Relaxed structures: Ga2AlN3

In Ga2AlN3, every Al atom was replaced by B, As or In. Each began in the structure of Ga2AlN3, and the atoms and the lattice relaxed within its symmetry.

Ga2AlN3 (R3), relaxed in r2SCAN (VASP):
{"group": "R3", "cell": {"a": 5.472, "c": 15.387}, "sites": [["Al", "3a", 0, 0, 0.4987], ["Al", "3a", 0, 0, 0.8332], ["Ga", "3a", 0, 0, 0.1661], ["Ga", "9b", 0.0007, 0.6687, 0.6665], ["N", "3a", 0, 0, 0.2925], ["N", "3a", 0, 0, 0.6217], ["N", "3a", 0, 0, 0.9566], ["N", "9b", 0.009, 0.6746, 0.4606]]}

Ga2AlN3 (R3), relaxed in AM05 (SIESTA):
{"group": "R3", "cell": {"a": 5.486, "c": 15.435}, "sites": [["Al", "3a", 0, 0, 0.4986], ["Al", "3a", 0, 0, 0.8331], ["Ga", "3a", 0, 0, 0.1661], ["Ga", "9b", 0.0008, 0.6688, 0.6665], ["N", "3a", 0, 0, 0.2926], ["N", "3a", 0, 0, 0.622], ["N", "3a", 0, 0, 0.9568], ["N", "9b", 0.0081, 0.6738, 0.4604]]}

Ga2BN3 (R3), relaxed in PBEsol (VASP):
{"group": "R3", "cell": {"a": 5.145, "c": 14.66}, "sites": [["B", "3a", 0, 0, 0.1619], ["B", "3a", 0, 0, 0.4982], ["Ga", "3a", 0, 0, 0.8346], ["Ga", "9b", 0.0001, 0.6762, 0.3331], ["N", "3a", 0, 0, 0.0529], ["N", "3a", 0, 0, 0.3933], ["N", "3a", 0, 0, 0.7082], ["N", "9b", 0.0054, 0.6199, 0.8671]]}

Ga2BN3 (R3), relaxed in AM05 (SIESTA):
{"group": "R3", "cell": {"a": 5.16, "c": 14.728}, "sites": [["B", "3a", 0, 0, 0.5015], ["B", "3a", 0, 0, 0.838], ["Ga", "3a", 0, 0, 0.1653], ["Ga", "9b", 0.0004, 0.6765, 0.667], ["N", "3a", 0, 0, 0.2918], ["N", "3a", 0, 0, 0.6066], ["N", "3a", 0, 0, 0.9469], ["N", "9b", 0.0528, 0.7144, 0.4663]]}

Ga2AsN3 (R3), unstable to distortion according to a learned potential, relaxed in PBEsol (VASP):
{"group": "R3", "cell": {"a": 5.871, "c": 15.041}, "sites": [["As", "3a", 0, 0, 0.1789], ["As", "3a", 0, 0, 0.5058], ["Ga", "3a", 0, 0, 0.8293], ["Ga", "9b", 0.0076, 0.67, 0.6681], ["N", "3a", 0, 0, 0.0461], ["N", "3a", 0, 0, 0.3713], ["N", "3a", 0, 0, 0.7003], ["N", "9b", 0.0276, 0.6675, 0.538]]}

Ga2InN3 (R3), relaxed in r2SCAN (VASP):
{"group": "R3", "cell": {"a": 5.732, "c": 16.148}, "sites": [["Ga", "3a", 0, 0, 0.1655], ["Ga", "9b", 0.0022, 0.6609, 0.667], ["In", "3a", 0, 0, 0.5033], ["In", "3a", 0, 0, 0.8289], ["N", "3a", 0, 0, 0.2909], ["N", "3a", 0, 0, 0.6368], ["N", "3a", 0, 0, 0.9622], ["N", "9b", 0.0061, 0.6927, 0.1205]]}

Ga2InN3 (R3), relaxed in AM05 (SIESTA):
{"group": "R3", "cell": {"a": 5.751, "c": 16.189}, "sites": [["Ga", "3a", 0, 0, 0.8342], ["Ga", "9b", 0.0082, 0.673, 0.6665], ["In", "3a", 0, 0, 0.1713], ["In", "3a", 0, 0, 0.4965], ["N", "3a", 0, 0, 0.0378], ["N", "3a", 0, 0, 0.3628], ["N", "3a", 0, 0, 0.7092], ["N", "9b", 0.0268, 0.6732, 0.5463]]}
